Relaxed structures: Au2SiTe4

The outermost plane of Te on both faces of a (101) film of Au2SiTe4 was replaced by S or Se. The film has 14 atoms in its cell. They relaxed, at the in-plane lattice that an earlier step gave it.

A (101) film of Au2SiTe4, about 10 Å thick (on the ordered crystal's own axes), relaxed in PBEsol:
14
Lattice="7.2691 0.0002 0 -2.2997 5.305 0 0 0 22.1258" pbc="T T F"
Te 1.979 2.545 6.469
Au 3.594 4.262 7.543
Te -1.073 4.248 7.553
Si 2.249 1.087 8.462
Te 4.564 0.366 9.383
Au 5.892 2.653 9.669
Te 1.168 2.257 10.45
Te 4.454 3.682 11.676
Au 0.936 0.504 12.456
Te 1.213 5.215 12.743
Si 4.569 2.093 13.664
Te -0.436 1.373 14.573
Au 1.332 3.282 14.583
Te 3.689 3.286 15.657

A (101) film of Au2SiTe4, about 10 Å thick (on the ordered crystal's own axes), with S for the outermost Te, relaxed in PBEsol:
14
Lattice="7.2691 0.0002 0 -2.2997 5.305 0 0 0 22.1884" pbc="T T F"
S 2.114 2.511 6.979
Te -1.04 4.38 7.558
Au 3.679 4.027 7.796
Si 2.22 1.186 8.587
Te 4.538 0.359 9.508
Au 5.847 2.673 9.584
Te 1.075 2.308 10.564
Te 4.48 3.784 11.625
Au 0.952 0.551 12.605
Te 1.236 5.229 12.68
Si 4.516 2.181 13.602
Au 1.445 3.058 14.392
Te -0.556 1.439 14.63
S 3.622 3.165 15.209

A (101) film of Au2SiTe4, about 10 Å thick (on the ordered crystal's own axes), with Se for the outermost Te, relaxed in PBEsol:
14
Lattice="7.2691 0.0002 0 -2.2997 5.305 0 0 0 22.1884" pbc="T T F"
Se 2.063 2.52 6.792
Te -1.041 4.331 7.572
Au 3.654 4.118 7.735
Si 2.237 1.151 8.555
Te 4.553 0.361 9.483
Au 5.858 2.669 9.629
Te 1.11 2.294 10.532
Te 4.467 3.749 11.656
Au 0.947 0.54 12.56
Te 1.224 5.22 12.706
Si 4.53 2.145 13.633
Au 1.397 3.14 14.454
Te -0.519 1.407 14.617
Se 3.65 3.208 15.396
